Relaxed structures: ZnGaAlO4

Biaxial strain was applied to ZnGaAlO4 in the (001) plane. Positive strain is tensile. The atoms and the rest of the lattice relaxed, so that the only stress is the imposed one.

ZnGaAlO4 (Imma), -0.5% biaxial strain in the (001) plane, relaxed in PBEsol (VASP):
{"group": "Imma", "cell": {"a": 5.746, "b": 5.819, "c": 8.29}, "sites": [["Al", "4c", 0.25, 0.25, 0.25], ["Ga", "4b", 0, 0, 0.5], ["O", "8h", 0, 0.0299, 0.259], ["O", "8i", 0.2314, 0.25, 0.4815], ["Zn", "4e", 0, 0.25, 0.8732]]}

ZnGaAlO4 (Imma), +0.5% biaxial strain in the (001) plane, relaxed in PBEsol (VASP):
{"group": "Imma", "cell": {"a": 5.804, "b": 5.878, "c": 8.197}, "sites": [["Al", "4d", 0.25, 0.25, 0.75], ["Ga", "4b", 0, 0, 0.5], ["O", "8h", 0, 0.0316, 0.7425], ["O", "8i", 0.2294, 0.25, 0.5168], ["Zn", "4e", 0, 0.25, 0.1267]]}

ZnGaAlO4 (Imma), +1% biaxial strain in the (001) plane, relaxed in PBEsol (VASP):
{"group": "Imma", "cell": {"a": 5.833, "b": 5.907, "c": 8.151}, "sites": [["Al", "4d", 0.25, 0.25, 0.75], ["Ga", "4b", 0, 0, 0.5], ["O", "8h", 0, 0.0325, 0.7432], ["O", "8i", 0.2284, 0.25, 0.516], ["Zn", "4e", 0, 0.25, 0.1267]]}

ZnGaAlO4 (Imma), +1% biaxial strain in the (001) plane, other dimensions held, relaxed in PBEsol (VASP):
{"group": "Imma", "cell": {"a": 5.833, "b": 5.907, "c": 8.244}, "sites": [["Al", "4d", 0.25, 0.25, 0.75], ["Ga", "4b", 0, 0, 0.5], ["O", "8h", 0, 0.0318, 0.7422], ["O", "8i", 0.2291, 0.25, 0.5171], ["Zn", "4e", 0, 0.25, 0.1264]]}
